Relaxed structures: BaTlSb

Films of BaTlSb with (10-10) faces were cut to different thicknesses. Each has the bulk's composition, and bare surfaces. Indices refer to the conventional cell of the ordered crystal (P63mc). The in-plane lattice was held at the bulk's, and all atoms relaxed.

BaTlSb (P63mc), relaxed in PBEsol:
{"group": "P6_3mc", "cell": {"a": 4.835, "c": 11.014}, "sites": [["Ba", "2b", "1/3", "2/3", 0.0019], ["Sb", "2b", "1/3", "2/3", 0.3284], ["Tl", "2a", 0, 0, 0.2064]]}

The (10-10) surface of BaTlSb (P63mc), 4.2 Å film, relaxed in PBEsol:
6
Lattice="4.8347 0 0 0 11.0137 0 0 0 15.7913" pbc="T T F"
Sb 0 1.849 6.264
Ba 0 5.495 6.843
Tl 2.417 3.265 6.972
Tl 2.417 8.772 8.82
Ba 0 11.002 8.948
Sb 0 7.356 9.528

The (10-10) surface of BaTlSb (P63mc), 8.4 Å film, relaxed in PBEsol:
12
Lattice="4.8347 0 0 0 11.0137 0 0 0 19.9783" pbc="T T F"
Ba 0 5.492 6.4
Sb 0 2.242 6.497
Tl 2.417 7.556 7.478
Tl 2.417 3.467 7.82
Ba 0 0.252 9.158
Sb 0 7.716 9.313
Sb 2.417 2.21 10.665
Ba 2.417 5.758 10.821
Tl 0 8.974 12.159
Tl 0 2.049 12.5
Sb 2.417 7.749 13.482
Ba 2.417 10.999 13.579

The (10-10) surface of BaTlSb (P63mc), 12.6 Å film, relaxed in PBEsol:
18
Lattice="4.8347 0 0 0 11.0137 0 0 0 24.1652" pbc="T T F"
Ba 0 5.38 6.399
Sb 0 2.137 6.497
Tl 2.417 7.501 7.434
Tl 2.417 3.348 7.831
Ba 0 0.216 9.196
Sb 0 7.651 9.261
Sb 2.417 2.072 10.671
Ba 2.417 5.631 10.726
Tl 0 3.399 12.088
Tl 0 8.906 12.078
Ba 2.417 0.125 13.439
Sb 2.417 7.579 13.494
Sb 0 2.144 14.904
Ba 0 5.722 14.97
Tl 2.417 8.854 16.335
Tl 2.417 1.994 16.731
Sb 0 7.644 17.668
Ba 0 10.887 17.766

The (10-10) surface of BaTlSb (P63mc), 16.7 Å film, relaxed in PBEsol:
24
Lattice="4.8347 0 0 0 11.0137 0 0 0 28.3522" pbc="T T F"
Ba 0 5.336 6.402
Sb 0 2.09 6.492
Tl 2.417 7.469 7.432
Tl 2.417 3.295 7.825
Ba 0 0.182 9.2
Sb 0 7.611 9.263
Sb 2.417 2.031 10.679
Ba 2.417 5.577 10.706
Tl 0 3.345 12.095
Tl 0 8.884 12.078
Ba 2.417 0.112 13.462
Sb 2.417 7.519 13.474
Sb 0 2.013 14.878
Ba 0 5.619 14.891
Tl 2.417 3.377 16.274
Tl 2.417 8.852 16.257
Ba 0 0.07 17.646
Sb 0 7.538 17.674
Sb 2.417 2.104 19.089
Ba 2.417 5.689 19.152
Tl 0 8.802 20.527
Tl 0 1.962 20.921
Sb 2.417 7.597 21.861
Ba 2.417 10.843 21.95
